Relaxed structures from a DFT study of interstitial Mo in LiNbO3 (R3c)

They can include metastable forms and reference structures, such as a clean host or a free molecule. Learned potentials proposed many of the starting structures, and made any amorphous part.

A periodic cell (Li16MoNb16O48, charge +3, net moment 1 μB), relaxed in DD-RSH-CAM:
81
Lattice="-5.1376 -8.8986 0 -10.2753 0 0 -5.1376 -2.9662 -9.2559" pbc="T T T"
Nb -15.493 -5.879 -8.802
Nb -18.054 -10.619 -8.659
Nb -12.873 -10.409 -8.516
Nb -10.295 -5.994 -8.527
O -9.369 -10.738 -7.69
O -14.586 -10.522 -7.661
O -17.318 -8.982 -7.736
O -6.71 -6.255 -7.674
O -9.685 -4.408 -7.656
O -11.869 -2.85 -7.67
O -12.281 -8.881 -7.646
O -9.296 -7.229 -7.615
O -11.941 -6.203 -7.621
O -14.857 -4.552 -7.634
O -6.777 -2.804 -7.619
O -14.568 -7.318 -7.524
Li -10.263 -8.992 -6.994
Li -7.703 -4.554 -6.977
Li -12.894 -4.473 -6.967
Mo -15.614 -8.815 -6.747
Nb -7.685 -7.535 -6.3
Li -15.418 -5.886 -6.271
Nb -10.247 -3.099 -6.273
Nb -12.796 -7.41 -6.234
Nb -5.144 -2.993 -6.212
O -16.04 -10.252 -5.44
O -13.931 -8.754 -5.408
O -8.678 -8.778 -5.352
O -8.269 -5.915 -5.353
O -6.082 -4.376 -5.355
O -10.892 -10.382 -5.348
O -11.245 -7.681 -5.305
O -16.247 -7.533 -5.252
O -13.553 -5.947 -5.339
O -11.3 -4.249 -5.325
O -13.808 -3.246 -5.337
O -8.679 -3.226 -5.347
Li -7.716 -1.552 -4.687
Li -12.845 -1.549 -4.673
Li -10.234 -5.968 -4.627
Li -5.104 -5.993 -4.17
Nb -7.72 -4.608 -3.957
Nb -10.281 -8.94 -3.923
Nb -12.876 -4.483 -3.882
Nb -15.405 -8.905 -3.773
O -11.85 -5.781 -3.059
O -9.331 -4.773 -3.066
O -11.896 -9.204 -3.046
O -6.768 -9.143 -2.994
O -9.672 -7.443 -3.035
O -6.679 -5.784 -2.97
O -4.202 -4.736 -2.958
O -12.257 -2.962 -3.029
O -7.117 -2.989 -3.05
O -9.295 -1.367 -3.027
O -4.138 -1.351 -3.009
O -14.765 -7.42 -2.9
Li -10.297 -3.077 -2.562
Li -12.788 -7.476 -2.384
Li -5.179 -3.059 -2.392
Li -7.72 -7.432 -2.31
Nb -7.656 -1.638 -1.68
Nb -10.294 -6.012 -1.616
Nb -2.696 -1.509 -1.625
Nb -5.149 -5.96 -1.485
O -11.327 -7.295 -0.771
O -10.916 -4.461 -0.757
O -13.467 -8.953 -0.748
O -8.354 -8.913 -0.693
O -8.69 -6.215 -0.716
O -8.705 -2.874 -0.705
O -3.593 -2.808 -0.669
O -6.099 -1.775 -0.718
O -11.243 -1.717 -0.721
O -6.194 -7.247 -0.645
O -13.825 -6.186 -0.619
O -5.778 -4.428 -0.643
Li -12.838 -4.523 -0.068
Li -7.72 -4.539 -0.063
Li -5.177 -0.04 -0.069
Li -5.211 -8.904 -0.021

A periodic cell (Li16MoNb16O48), relaxed in HSE06:
81
Lattice="-5.1376 -8.8986 0 -10.2753 0 0 -5.1376 -2.9662 -9.2559" pbc="T T T"
Nb -17.833 -10.365 -8.622
Nb -12.964 -10.255 -8.639
Nb -15.431 -6.007 -8.576
Nb -10.282 -5.938 -8.436
O -9.342 -10.575 -7.753
O -14.734 -4.418 -7.781
O -17.344 -8.845 -7.651
O -6.779 -6.172 -7.691
O -6.818 -2.832 -7.673
O -14.502 -10.608 -7.647
O -12.237 -8.854 -7.644
O -9.293 -7.265 -7.599
O -14.412 -7.248 -7.643
O -11.93 -6.124 -7.6
O -9.62 -4.427 -7.586
O -11.818 -2.785 -7.635
Li -10.25 -8.917 -6.975
Li -7.736 -4.52 -7.024
Li -12.838 -4.415 -7.012
Li -15.421 -8.91 -6.879
Nb -5.216 -2.941 -6.651
Nb -12.849 -7.406 -6.2
Nb -7.697 -7.444 -6.208
Nb -10.236 -2.973 -6.191
O -5.929 -4.57 -5.455
O -10.935 -10.292 -5.368
O -8.299 -5.891 -5.377
O -13.745 -3.083 -5.432
O -16.013 -10.349 -5.327
O -13.852 -8.712 -5.32
O -8.697 -8.738 -5.324
O -16.335 -7.684 -5.33
O -11.209 -7.601 -5.326
O -13.492 -5.885 -5.329
O -11.268 -4.257 -5.319
O -8.577 -3.185 -5.318
Li -17.925 -10.313 -4.712
Li -12.898 -10.337 -4.662
Li -15.346 -6.104 -4.665
Li -10.221 -5.889 -4.723
Mo -5.163 -3.077 -4.198
Nb -7.429 -4.442 -4.069
Nb -12.962 -4.3 -4.026
Nb -15.421 -8.912 -3.873
Nb -10.34 -8.922 -3.944
O -11.933 -9.07 -3.016
O -6.804 -9.144 -3.036
O -14.8 -7.4 -2.997
O -9.657 -7.418 -3.037
O -6.728 -5.796 -2.995
O -11.879 -5.715 -2.989
O -9.289 -4.684 -2.984
O -4.366 -4.666 -3.006
O -12.234 -2.922 -3.023
O -6.891 -2.824 -2.985
O -4.213 -1.453 -3.046
O -9.259 -1.332 -3.025
Li -12.835 -7.361 -2.293
Li -7.757 -7.393 -2.346
Li -10.227 -2.967 -2.349
Nb -10.323 -5.796 -1.867
Li -5.194 -2.95 -1.768
Nb -5.171 -5.931 -1.556
Nb -7.697 -1.488 -1.583
Nb -2.583 -1.494 -1.579
O -13.466 -8.854 -0.738
O -8.39 -8.883 -0.746
O -6.17 -7.274 -0.705
O -11.317 -7.217 -0.713
O -8.671 -6.183 -0.701
O -13.804 -6.12 -0.726
O -10.898 -4.373 -0.729
O -8.701 -2.811 -0.749
O -3.601 -2.797 -0.662
O -11.23 -1.689 -0.729
O -5.798 -4.409 -0.631
O -6.085 -1.688 -0.617
Li -15.375 -8.887 -0.233
Li -7.731 -4.444 -0.054
Li -10.29 -8.86 -0.043
Li -12.84 -4.451 -0.022

A periodic cell (Li16MoNb16O48, charge +6), relaxed in HSE06:
81
Lattice="-5.1376 -8.8986 0 -10.2753 0 0 -5.1376 -2.9662 -9.2559" pbc="T T T"
Nb -15.599 -5.823 -8.87
Nb -18.047 -10.677 -8.69
Nb -12.662 -10.393 -8.671
Nb -10.29 -5.972 -8.583
O -9.327 -10.717 -7.658
O -9.247 -7.291 -7.666
O -6.74 -6.232 -7.673
O -9.665 -4.423 -7.655
O -11.831 -2.862 -7.656
O -14.607 -10.402 -7.616
O -17.074 -8.97 -7.579
O -12.264 -8.899 -7.644
O -14.621 -7.516 -7.583
O -11.948 -6.216 -7.639
O -14.851 -4.59 -7.646
O -6.743 -2.817 -7.646
Li -10.253 -9.041 -6.992
Li -12.949 -4.489 -7.002
Li -7.683 -4.46 -7.016
Mo -15.414 -8.973 -6.873
Li -15.489 -5.917 -6.309
Nb -12.734 -7.375 -6.241
Nb -7.872 -7.408 -6.243
Nb -10.283 -3.192 -6.222
Nb -5.146 -3.016 -6.201
O -16.006 -10.308 -5.459
O -13.974 -8.789 -5.458
O -16.299 -7.717 -5.464
O -8.726 -8.778 -5.368
O -13.622 -6 -5.364
O -6.115 -4.416 -5.357
O -8.666 -3.244 -5.354
O -10.915 -10.397 -5.343
O -11.226 -7.657 -5.288
O -8.371 -5.947 -5.307
O -11.297 -4.374 -5.304
O -13.791 -3.274 -5.344
Li -7.732 -1.563 -4.738
Li -12.872 -1.538 -4.742
Li -10.29 -5.986 -4.505
Li -5.109 -5.972 -4.209
Nb -10.33 -8.956 -3.902
Nb -12.858 -4.475 -3.881
Nb -7.689 -4.538 -3.896
Nb -15.432 -8.944 -3.784
O -11.942 -9.189 -3.026
O -6.826 -9.133 -3.037
O -14.775 -7.429 -2.959
O -9.681 -7.446 -3.027
O -11.859 -5.803 -3.048
O -6.686 -5.802 -2.986
O -9.322 -4.754 -3.045
O -12.247 -2.971 -3.029
O -7.072 -2.972 -3.021
O -9.317 -1.395 -3.018
O -4.171 -1.389 -3.015
O -4.222 -4.738 -2.949
Li -10.313 -3.096 -2.568
Li -12.8 -7.474 -2.437
Li -7.744 -7.406 -2.43
Li -5.157 -3.044 -2.402
Nb -7.692 -1.656 -1.664
Nb -2.746 -1.47 -1.665
Nb -10.289 -6.014 -1.611
Nb -5.053 -5.913 -1.539
O -10.94 -4.446 -0.763
O -11.248 -1.643 -0.763
O -13.512 -8.962 -0.706
O -8.399 -8.903 -0.669
O -11.315 -7.301 -0.719
O -6.115 -7.307 -0.678
O -8.666 -6.219 -0.717
O -5.781 -4.453 -0.652
O -8.714 -2.889 -0.697
O -3.603 -2.812 -0.685
O -6.106 -1.78 -0.69
O -13.774 -6.17 -0.592
Li -12.856 -4.474 -0.098
Li -7.721 -4.536 -0.125
Li -5.182 -0.061 -0.103
Li -10.285 -0.029 -0.002

A periodic cell (Li16MoNb16O48), relaxed in DD-RSH-CAM:
81
Lattice="-5.1376 -8.8986 0 -10.2753 0 0 -5.1376 -2.9662 -9.2559" pbc="T T T"
Nb -17.836 -10.366 -8.619
Nb -12.962 -10.258 -8.637
Nb -15.432 -6.009 -8.58
Nb -10.281 -5.938 -8.435
O -14.761 -4.425 -7.774
O -9.331 -10.595 -7.744
O -6.767 -6.184 -7.691
O -6.805 -2.81 -7.656
O -14.487 -10.623 -7.643
O -17.366 -8.851 -7.645
O -12.257 -8.852 -7.644
O -14.407 -7.226 -7.64
O -9.289 -7.249 -7.597
O -11.915 -6.136 -7.598
O -9.637 -4.433 -7.584
O -11.809 -2.769 -7.635
Li -10.253 -8.914 -6.988
Li -7.732 -4.517 -7.028
Li -12.836 -4.419 -7.026
Li -15.42 -8.909 -6.88
Nb -5.208 -2.944 -6.645
Nb -12.849 -7.403 -6.201
Nb -7.698 -7.442 -6.209
Nb -10.235 -2.976 -6.192
O -10.913 -10.294 -5.355
O -8.278 -5.894 -5.376
O -5.941 -4.556 -5.441
O -13.751 -3.099 -5.42
O -15.991 -10.353 -5.327
O -13.857 -8.691 -5.321
O -8.7 -8.714 -5.32
O -16.345 -7.697 -5.331
O -11.222 -7.615 -5.325
O -13.474 -5.885 -5.328
O -11.277 -4.238 -5.319
O -8.588 -3.202 -5.318
Li -17.92 -10.308 -4.725
Li -12.902 -10.336 -4.676
Li -15.349 -6.105 -4.678
Li -10.224 -5.892 -4.739
Mo -5.165 -3.079 -4.191
Nb -7.425 -4.438 -4.062
Nb -12.971 -4.299 -4.021
Nb -15.42 -8.913 -3.874
Nb -10.339 -8.922 -3.939
O -4.208 -1.435 -3.058
O -6.787 -9.16 -3.036
O -11.919 -9.08 -3.011
O -14.821 -7.406 -2.998
O -9.682 -7.41 -3.032
O -6.729 -5.779 -2.988
O -11.872 -5.699 -2.973
O -9.291 -4.694 -2.975
O -4.361 -4.685 -3.018
O -12.255 -2.928 -3.019
O -6.9 -2.822 -2.992
O -9.252 -1.311 -3.023
Li -7.76 -7.396 -2.351
Li -10.231 -2.965 -2.353
Li -12.839 -7.361 -2.297
Nb -10.321 -5.795 -1.868
Li -5.19 -2.957 -1.766
Nb -5.167 -5.927 -1.563
Nb -7.693 -1.492 -1.586
Nb -2.588 -1.492 -1.585
O -13.449 -8.866 -0.734
O -8.372 -8.885 -0.747
O -6.17 -7.253 -0.702
O -11.333 -7.204 -0.703
O -8.675 -6.202 -0.692
O -13.817 -6.138 -0.727
O -10.872 -4.374 -0.725
O -8.703 -2.791 -0.747
O -3.609 -2.779 -0.665
O -11.247 -1.699 -0.732
O -5.776 -4.414 -0.631
O -6.094 -1.706 -0.619
Li -15.379 -8.888 -0.243
Li -10.288 -8.862 -0.051
Li -7.729 -4.443 -0.063
Li -12.839 -4.455 -0.036

A periodic cell (Li16MoNb16O48, charge +5, net moment 1 μB), relaxed in DD-RSH-CAM:
81
Lattice="-5.1376 -8.8986 0 -10.2753 0 0 -5.1376 -2.9662 -9.2559" pbc="T T T"
Li -17.929 -7.429 -9.142
Li -10.265 -2.942 -8.81
Nb -17.949 -10.39 -8.502
Nb -15.344 -5.948 -8.525
Nb -10.212 -5.889 -8.508
Nb -12.803 -10.376 -8.416
O -9.279 -10.622 -7.656
O -17.329 -8.852 -7.681
O -9.214 -7.178 -7.654
O -6.689 -6.167 -7.659
O -6.662 -2.802 -7.652
O -14.428 -10.587 -7.585
O -12.156 -8.86 -7.642
O -14.331 -7.218 -7.637
O -11.866 -6.134 -7.636
O -14.74 -4.402 -7.633
O -9.64 -4.382 -7.61
O -11.767 -2.748 -7.561
Li -10.168 -8.886 -7.151
Li -15.404 -8.843 -7.076
Li -7.706 -4.475 -6.991
Li -12.781 -4.411 -7.022
Nb -12.73 -7.309 -6.28
Nb -5.079 -3.081 -6.267
Nb -7.631 -7.383 -6.228
Nb -10.296 -2.927 -6.131
O -10.862 -10.365 -5.359
O -8.65 -8.712 -5.377
O -13.747 -8.699 -5.325
O -16.29 -7.657 -5.346
O -11.151 -7.605 -5.337
O -13.396 -5.889 -5.307
O -8.255 -5.888 -5.341
O -11.246 -4.255 -5.267
O -6.084 -4.264 -5.306
O -13.752 -3.223 -5.314
O -8.611 -3.186 -5.293
O -16.008 -10.346 -5.209
Li -17.968 -10.384 -4.732
Li -15.397 -5.939 -4.697
Li -10.192 -5.934 -4.71
Li -7.641 -1.516 -4.639
Nb -10.251 -9.031 -4.176
Nb -15.13 -8.815 -4.056
Nb -12.814 -4.438 -3.951
Nb -7.76 -4.353 -3.965
O -11.719 -9.098 -3.003
O -9.433 -7.4 -2.969
O -14.748 -7.34 -3.037
O -6.794 -5.871 -2.989
O -11.79 -5.739 -2.99
O -9.292 -4.67 -3.009
O -4.178 -4.673 -3.03
O -12.216 -2.888 -3.029
O -7.059 -2.938 -3.014
O -9.184 -1.218 -3.011
O -4.076 -1.227 -3.028
O -6.8 -8.846 -2.933
Li -5.156 -2.928 -2.407
Li -12.805 -7.476 -2.349
Li -10.178 -2.887 -2.349
Mo -7.62 -7.433 -2.213
Li -10.248 -8.939 -1.655
Nb -10.367 -5.903 -1.642
Nb -4.977 -5.811 -1.606
Nb -2.521 -1.634 -1.603
Nb -7.662 -1.468 -1.569
O -8.331 -8.822 -0.823
O -6.178 -7.199 -0.826
O -8.535 -6.28 -0.833
O -13.382 -8.835 -0.709
O -11.156 -7.302 -0.722
O -13.733 -6.144 -0.682
O -10.814 -4.444 -0.658
O -5.703 -4.388 -0.71
O -8.658 -2.752 -0.698
O -3.522 -2.796 -0.669
O -11.184 -1.718 -0.73
O -5.979 -1.616 -0.72
Li -15.348 -8.904 -0.095
Li -7.65 -4.447 -0.111

A periodic cell (Li16MoNb16O48, charge +5, atomic moments summing to 0.9 μB), relaxed in r2SCAN:
81
Lattice="-5.1376 -8.8986 0 -10.2753 0 0 -5.1376 -2.9662 -9.2559" pbc="T T T"
Li -7.659 -7.423 -9.117
Li -10.247 -2.949 -8.819
Nb -17.942 -10.384 -8.511
Nb -15.35 -5.936 -8.537
Nb -10.217 -5.888 -8.518
Nb -12.805 -10.383 -8.423
O -9.338 -10.573 -7.672
O -17.259 -8.828 -7.682
O -12.091 -8.836 -7.664
O -14.357 -7.297 -7.656
O -9.23 -7.243 -7.653
O -11.925 -6.073 -7.658
O -6.742 -6.104 -7.658
O -14.657 -4.379 -7.66
O -6.68 -2.882 -7.668
O -14.477 -10.541 -7.589
O -9.569 -4.362 -7.612
O -11.785 -2.814 -7.572
Li -10.177 -8.884 -7.119
Li -15.402 -8.852 -7.032
Li -7.702 -4.472 -6.957
Li -12.781 -4.408 -6.982
Nb -12.749 -7.312 -6.302
Nb -5.076 -3.074 -6.282
Nb -7.632 -7.381 -6.233
Nb -10.296 -2.933 -6.139
O -10.95 -10.356 -5.395
O -8.626 -8.784 -5.386
O -11.104 -7.551 -5.359
O -13.709 -8.774 -5.342
O -16.235 -7.612 -5.348
O -13.487 -5.871 -5.321
O -8.32 -5.866 -5.335
O -11.222 -4.341 -5.283
O -6.068 -4.333 -5.308
O -13.698 -3.161 -5.326
O -8.552 -3.123 -5.316
O -16.074 -10.324 -5.212
Li -17.971 -10.384 -4.676
Li -15.396 -5.94 -4.652
Li -10.192 -5.934 -4.663
Li -7.64 -1.507 -4.601
Nb -10.27 -9.014 -4.19
Nb -15.133 -8.835 -4.051
Nb -12.82 -4.444 -3.959
Nb -7.741 -4.339 -3.967
O -11.78 -9.067 -3.003
O -6.799 -8.854 -2.957
O -9.422 -7.389 -3.001
O -14.698 -7.323 -3.018
O -6.77 -5.898 -3.019
O -11.819 -5.825 -3.012
O -9.332 -4.636 -2.997
O -4.23 -4.613 -3.037
O -12.13 -2.879 -3.041
O -6.976 -2.901 -3.016
O -9.194 -1.305 -3.011
O -4.074 -1.27 -3.027
Li -5.129 -2.918 -2.372
Li -12.813 -7.476 -2.316
Li -10.185 -2.9 -2.326
Mo -7.63 -7.428 -2.223
Li -10.25 -8.934 -1.646
Nb -10.385 -5.884 -1.634
Nb -4.978 -5.813 -1.594
Nb -2.512 -1.643 -1.606
Nb -7.66 -1.481 -1.567
O -8.384 -8.814 -0.812
O -6.153 -7.257 -0.807
O -8.514 -6.224 -0.836
O -13.446 -8.812 -0.719
O -11.134 -7.368 -0.711
O -13.655 -6.087 -0.694
O -10.928 -4.396 -0.674
O -5.78 -4.367 -0.709
O -3.506 -2.886 -0.682
O -8.649 -2.842 -0.711
O -11.122 -1.655 -0.73
O -5.924 -1.571 -0.716
Li -15.348 -8.888 -0.068
Li -7.667 -4.47 -0.087
